Relaxed structures: MgCdS2

In MgCdS2, every S atom was replaced by Se or Te. Each began in the structure of MgCdS2, and the atoms and the lattice relaxed within its symmetry.

MgCdS2 (R3m), relaxed in PBEsol+D3 (SIESTA):
{"group": "R3m", "cell": {"a": 4.056, "c": 19.769}, "sites": [["Cd", "3a", 0, 0, 0.5009], ["Mg", "3a", 0, 0, 0.9987], ["S", "3a", 0, 0, 0.1222], ["S", "3a", 0, 0, 0.6282]]}

MgCdSe2 (R3m), relaxed in PBEsol+D3 (SIESTA):
{"group": "R3m", "cell": {"a": 4.247, "c": 20.702}, "sites": [["Cd", "3a", 0, 0, 0.5009], ["Mg", "3a", 0, 0, 0.9986], ["Se", "3a", 0, 0, 0.1226], ["Se", "3a", 0, 0, 0.6279]]}

MgCdTe2 (R3m), relaxed in PBEsol+D3 (SIESTA):
{"group": "R3m", "cell": {"a": 4.559, "c": 22.257}, "sites": [["Cd", "3a", 0, 0, 0.5005], ["Mg", "3a", 0, 0, 0.9991], ["Te", "3a", 0, 0, 0.124], ["Te", "3a", 0, 0, 0.6264]]}

MgCdSe2 (R3m), held on the lattice of MgCdS2, relaxed in PBE (VASP):
{"group": "R3m", "cell": {"a": 4.112, "c": 20.099}, "sites": [["Cd", "3a", 0, 0, 0.4983], ["Mg", "3a", 0, 0, 0.002], ["Se", "3a", 0, 0, 0.3707], ["Se", "3a", 0, 0, 0.8791]]}

MgCdSe2 (R3m), held on the lattice of MgCdS2, relaxed in PBEsol+D3 (SIESTA):
{"group": "R3m", "cell": {"a": 4.056, "c": 19.771}, "sites": [["Cd", "3a", 0, 0, 0.4983], ["Mg", "3a", 0, 0, 0.0023], ["Se", "3a", 0, 0, 0.3708], ["Se", "3a", 0, 0, 0.8786]]}
